Relaxed structures: TaW2N3

In TaW2N3, one N atom in 12 (next to 6 W) was replaced by C, F or S. All runs used one cell of 24 atoms, in which the atoms and the lattice relaxed.

C substituting for N (next to 6 W) in TaW2N3 (P-6m2), 1 in 12, relaxed in PBE (VASP):
{"group": "P-6m2", "cell": {"a": 5.821, "c": 8.651}, "sites": [["C", "1a", 0, 0, 0], ["N", "2g", 0, 0, 0.3315], ["N", "3j", 0.0032, 0.5016, 0], ["N", "6n", 0.5009, 0.0017, 0.3311], ["Ta", "1f", "2/3", "1/3", 0.5], ["Ta", "3k", 0.1668, 0.3337, 0.5], ["W", "2i", "2/3", "1/3", 0.1643], ["W", "6n", 0.1642, 0.3283, 0.1642]]}

F substituting for N (next to 6 W) in TaW2N3 (P-6m2), 1 in 12, relaxed in PBE (VASP):
{"group": "P-6m2", "cell": {"a": 5.856, "c": 8.77}, "sites": [["F", "1a", 0, 0, 0], ["N", "2g", 0, 0, 0.3287], ["N", "3j", 0.002, 0.501, 0], ["N", "6n", 0.5025, 0.005, 0.3379], ["Ta", "1f", "2/3", "1/3", 0.5], ["Ta", "3k", 0.1648, 0.3296, 0.5], ["W", "2i", "2/3", "1/3", 0.1693], ["W", "6n", 0.1824, 0.3648, 0.1715]]}

S substituting for N (next to 6 W) in TaW2N3 (P-6m2), 1 in 12, relaxed in PBE (VASP):
{"group": "P-6m2", "cell": {"a": 5.87, "c": 8.806}, "sites": [["N", "2g", 0, 0, 0.3374], ["N", "3j", 0.5016, 0.0031, 0], ["N", "6n", 0.5017, 0.0033, 0.3374], ["S", "1a", 0, 0, 0], ["Ta", "1f", "2/3", "1/3", 0.5], ["Ta", "3k", 0.1655, 0.331, 0.5], ["W", "2i", "2/3", "1/3", 0.1705], ["W", "6n", 0.1784, 0.3569, 0.1722]]}
